Relaxed structures: In2Al3Sb5

One point defect at a time was put into In2Al3Sb5: In vacancy (site 1 of 2); Sb vacancy (site 3 of 5); In interstitial. The perfect cell has 30 atoms. Its lattice was held, and the atoms relaxed.

A neutral In vacancy (site 1 of 2) in In2Al3Sb5 (Cm), 30-atom cell, spin-polarized, relaxed in PBE:
29
Lattice="0 7.8185 0 6.771 3.9092 0 -2.257 -1.3031 -18.4449" pbc="T T T"
Sb 4.509 2.603 -15.806
Sb 0.001 2.607 -15.693
Sb 2.258 6.516 -15.693
Al 2.282 1.317 -14.88
Al -0.029 5.231 -14.885
Al 4.515 5.178 -14.885
Sb 2.261 1.305 -12.141
Sb -0.008 5.226 -12.143
Sb 4.522 5.199 -12.143
In 0.002 0.001 -10.994
In 2.255 3.912 -11.028
In 4.515 7.815 -11.028
Sb 0.002 0.001 -8.096
Sb 2.257 3.911 -8.141
Sb 4.516 7.817 -8.141
Al 0 2.622 -7.251
Al 4.5 2.598 -7.254
Al 2.271 6.508 -7.251
Sb -0.001 2.633 -4.533
Sb 4.488 2.591 -4.533
Sb 2.28 6.502 -4.533
Al 2.22 1.282 -3.629
Al 4.549 5.192 -3.632
Al 0 5.253 -3.632
Sb 1.817 1.049 -0.934
Sb 4.951 4.967 -0.937
Sb 0.006 5.714 -0.937
In 2.258 3.909 -0.2
In 4.514 7.82 -0.2

A neutral Sb vacancy (site 3 of 5) in In2Al3Sb5 (Cm), 30-atom cell, relaxed in PBE:
29
Lattice="0 7.8185 0 6.771 3.9092 0 -2.257 -1.3031 -18.4449" pbc="T T T"
Sb 0.045 2.58 -15.552
Sb 4.514 2.658 -15.552
Sb 2.231 6.5 -15.542
Al -0.057 5.179 -14.683
Al 4.53 5.286 -14.621
Al 2.329 9.099 -14.621
Sb -0.154 5.123 -11.936
Sb 4.61 5.681 -11.905
Sb 2.71 8.97 -11.905
In 0.109 0.095 -11.312
In 2.393 3.956 -11.312
In 4.984 8.09 -9.536
Sb -0.034 0.023 -8.384
Sb 2.26 3.869 -8.384
Al -0.062 2.632 -7.613
Al 4.505 10.358 -7.613
Al 1.746 6.22 -7.237
Sb -0.103 2.61 -4.837
Sb 4.466 10.334 -4.837
Sb 2.196 6.48 -4.624
Al 2.174 1.324 -3.892
Al 4.49 5.13 -3.892
Al -0.098 5.156 -3.792
Sb 2.228 1.304 -1.166
Sb 4.5 5.187 -1.166
Sb -0.03 5.195 -1.07
In 2.263 3.888 -0.011
In 6.756 3.925 -0.011
In 4.464 7.79 -0.014

A neutral In interstitial in In2Al3Sb5 (Cm), 30-atom cell, relaxed in PBE:
31
Lattice="0 7.8185 0 6.771 3.9092 0 -2.257 -1.3031 -18.4449" pbc="T T T"
In 0.078 2.653 -18.404
In -2.177 6.56 -18.404
Sb 2.329 6.557 -15.628
Sb 0.069 2.647 -15.544
Sb 4.584 10.464 -15.544
Al 0.089 5.264 -14.813
Al 4.567 5.263 -14.812
Al 2.327 9.142 -14.812
Sb 0.273 5.37 -12.123
Sb 4.382 5.37 -12.119
Sb 2.327 8.929 -12.119
In -0.201 0.197 -10.965
In 2.328 3.637 -10.965
In 4.857 8.016 -10.97
In 2.328 6.556 -10.014
Sb 0.01 0.082 -8.011
Sb 2.333 3.877 -8.011
Sb 4.655 7.9 -8.017
Al 2.332 6.559 -7.159
Al 0.073 2.654 -7.149
Al 4.592 10.464 -7.149
Sb 0.065 2.647 -4.476
Sb 2.33 6.557 -4.47
Sb 4.582 10.461 -4.476
Al 2.32 1.349 -3.672
Al 4.585 5.243 -3.672
Al 0.074 5.255 -3.675
Sb 2.324 1.355 -1.007
Sb 4.592 5.244 -1.007
Sb 0.089 5.264 -1.008
In 4.594 7.864 -0.019
